KGaSe2 (C2/c)

The starting structure is a calculated one, made by putting other elements into a structure from the Materials Project or the Crystallography Open Database and relaxing it with the learned potential PET-OMat.

Method
Structure relaxed by PBEsol in the program GPAW. Relaxed separately: the hybrid HSE06 (VASP) and the machine-learned potential PET-OMat-S+D3(BJ).

Computing times, on virtual CPUs of a shared Intel Xeon server
Method | k-points | One run
PBEsol (GPAW) | 5×5×5 | 2 min on 2 CPUs
r2SCAN (VASP) | 5×5×5 | not given
SCAN+rVV10 (VASP) | 5×5×5 | not given
RS-DDH (VASP) | 3×3×3 | not given
HSE06 (VASP) | 3×3×3 | not given
PET-OMat-S+D3(BJ) | n/a | under 1 s on 1 CPU
One run is the wall time to compute the 8-atom cell from scratch, at fixed geometry with those k-points, plus any analysis of its bands, orbitals and charges, which differs between methods. One run of RS-DDH (VASP) leaves out the run for its permittivity. Semilocal runs correct the energies, forces and stresses of HSE06 (VASP) for a coarse k-mesh, and a single run's time leaves them out.

The HSE06 k-mesh is coarse, which can put its gap about 0.05 eV off.

Properties
Band gap (eV): PBEsol gives 2.34, HSE06 gives 3.41
Formation energy (eV/atom): PBEsol gives −0.913, HSE06 gives −1.067, PET-OMat-S+D3(BJ) gives −0.934
Volume per atom (Å³): PBEsol gives 29.14, HSE06 gives 31.11, PET-OMat-S+D3(BJ) gives 28.79
Bulk modulus (GPa): PBEsol gives 17, PET-OMat-S+D3(BJ) gives 20
Harmonic-mean electron mass (m_e): HSE06 gives 0.258
Harmonic-mean hole mass (m_e): PBEsol gives 0.95, HSE06 gives 1.09

In PBEsol the gap is direct; the valence edge is mainly Se p; the conduction edge is mainly Se s, Ga s and Se p. SCAN+rVV10 in the program VASP disagrees on the harmonic-mean electron mass, giving 0.954 m_e.

Stability
At 0 K, PBEsol finds no imaginary vibration at the zone centre.

Structure
The crystal is monoclinic (C2/c). Its primitive cell in POSCAR format:
KGaSe2
1.0
4.1539 -5.2371 -0.0317
4.1539 5.2371 -0.0317
-3.2344 0 5.3822
K Ga Se
2 2 4
Direct
0.8754 0.1246 0.25
0.1246 0.8754 0.75
0.4936 0.5064 0.25
0.5064 0.4936 0.75
0.8132 0.5697 0.1408
0.1868 0.4303 0.8592
0.4303 0.1868 0.3592
0.5697 0.8132 0.6408

K has 6 Se at 3.31 to 3.44 Å; Ga has 4 Se at 2.44 Å.